Relaxed structures: Mg2ZnO3

The outermost plane of Mg on both faces of a (001) film of Mg2ZnO3 was replaced by Ca, Cu or Cd. The film has 12 atoms in its cell. They relaxed, at the in-plane lattice that an earlier step gave it.

A (001) film of Mg2ZnO3, about 9 Å thick ({110} on the underlying cubic axes), relaxed in PBE (GPAW):
12
Lattice="4.2753 0 0 0 3.0292 0 0 0 20.6495" pbc="T T F"
O 0 1.515 6.546
Mg 2.138 1.515 6.711
Zn 0 0 7.947
O 2.138 0 8.028
O 0 1.515 9.614
Mg 2.138 1.515 9.613
Mg 0 0 11.036
O 2.138 0 11.035
O 0 1.515 12.621
Zn 2.138 1.515 12.703
Mg 0 0 13.938
O 2.138 0 14.104

A (001) film of Mg2ZnO3, about 9 Å thick ({110} on the underlying cubic axes), with Ca for the outermost Mg, relaxed in PBE (GPAW):
12
Lattice="4.2753 0 0 0 3.0292 0 0 0 20.5574" pbc="T T F"
O 0 1.515 6.419
Ca 2.138 1.515 6.398
Zn 0 0 7.934
O 2.138 0 8.057
O 0 1.515 9.543
Mg 2.138 1.515 9.552
Mg 0 0 11.005
O 2.138 0 11.015
O 0 1.515 12.5
Zn 2.138 1.515 12.623
O 2.138 0 14.139
Ca 0 0 14.159

A (001) film of Mg2ZnO3, about 9 Å thick ({110} on the underlying cubic axes), with Cu for the outermost Mg, relaxed in PBE (GPAW):
12
Lattice="4.2753 0 0 0 3.0292 0 0 0 20.5574" pbc="T T F"
O 0 1.515 6.582
Cu 2.138 1.515 6.584
Zn 0 0 7.938
O 2.138 0 8.022
Mg 2.138 1.515 9.538
O 0 1.515 9.576
Mg 0 0 11.019
O 2.138 0 10.981
O 0 1.515 12.535
Zn 2.138 1.515 12.619
Cu 0 0 13.974
O 2.138 0 13.975

A (001) film of Mg2ZnO3, about 9 Å thick ({110} on the underlying cubic axes), with Cd for the outermost Mg, relaxed in PBE (GPAW):
12
Lattice="4.2753 0 0 0 3.0292 0 0 0 20.5574" pbc="T T F"
Cd 2.138 1.515 6.278
O 0 1.515 6.467
Zn 0 0 7.981
O 2.138 0 8.059
Mg 2.138 1.515 9.525
O 0 1.515 9.557
Mg 0 0 11.032
O 2.138 0 11
O 0 1.515 12.498
Zn 2.138 1.515 12.577
O 2.138 0 14.09
Cd 0 0 14.279
